Crystal record: CoCuO4 (I41md)

CoCuO4 was modelled from IrCuO4 (I41md) by replacing Ir by Co.

Method
Structure relaxed by PBEsol in our DFT code. Relaxed separately: the hybrid HSE06 (our DFT code) and the machine-learned potential PET-OMat-S.

Computing times, on virtual CPUs of a shared AMD EPYC server
Method | k-points | One run
PBEsol (our DFT code) | 7×7×7 | 98 s on 1 CPU
r2SCAN (our DFT code) | 7×7×7 | 90 s on 1 CPU
SCAN+rVV10 (VASP) | 7×7×7 | not given
HSE06 (our DFT code) | 7×7×7 | 96 s on 12 CPUs
PET-OMat-S | n/a | under 1 s on 1 CPU
One run is the wall time to compute the 12-atom cell from scratch, at fixed geometry with those k-points, plus any analysis of its bands, orbitals and charges, which differs between methods.

HSE06 tends to make a metal's bands too wide and its moments too large, so a GGA is often nearer to measurement. The density of states is a broadened average over interpolated bands, and can be 20% or more from the value at the Fermi level itself. Bulk CoCuO4 was computed with parallel spins. At its relaxed geometry under PBEsol, the lower of two antiparallel starts ends about 20 meV per magnetic atom higher, and no other order was tried.

Structure
The crystal is tetragonal (I41md). Its primitive cell in POSCAR format:
CoCuO4
1.0
-3.0381 3.0381 2.9186
3.0381 -3.0381 2.9186
3.0381 3.0381 -2.9186
O Cu Co
8 2 2
Direct
0.6755 0.4787 0.1968
0.2287 0.532 0.3032
0.282 0.4787 0.8032
0.2287 0.9255 0.6968
0.188 0.9964 0.1916
0.7464 0.0548 0.3084
0.8048 0.9964 0.8084
0.7464 0.438 0.6916
0.7419 0.7419 0
0.4919 0.9919 0.5
0.2363 0.2363 0
0.9863 0.4863 0.5

Stability
At 0 K, PBEsol finds it unstable against strain.

Properties
Property | PBEsol | HSE06 | PET-OMat-S
Formation energy (eV/atom) | −0.598 | −0.261 | n/a
Spin moment per atom (μB) | 0.31 | 0.33 | n/a
Volume per atom (Å³) | 8.98 | 8.85 | 9.41
Density of states within 0.4 eV of E_F (states/eV per atom) | 0.69 | 0.08 | n/a
Highest phonon at Γ (cm⁻¹) | 706 | n/a | 645

It has no band gap in PBEsol, and the states at the Fermi level are mainly O p and Co d. It has none in HSE06 either. In GPAW, PBEsol gives a formation energy of −0.550 eV/atom. PBEsol+DMFT in the program w2dynamics has no result, as it moved more charge than its fixed density allows.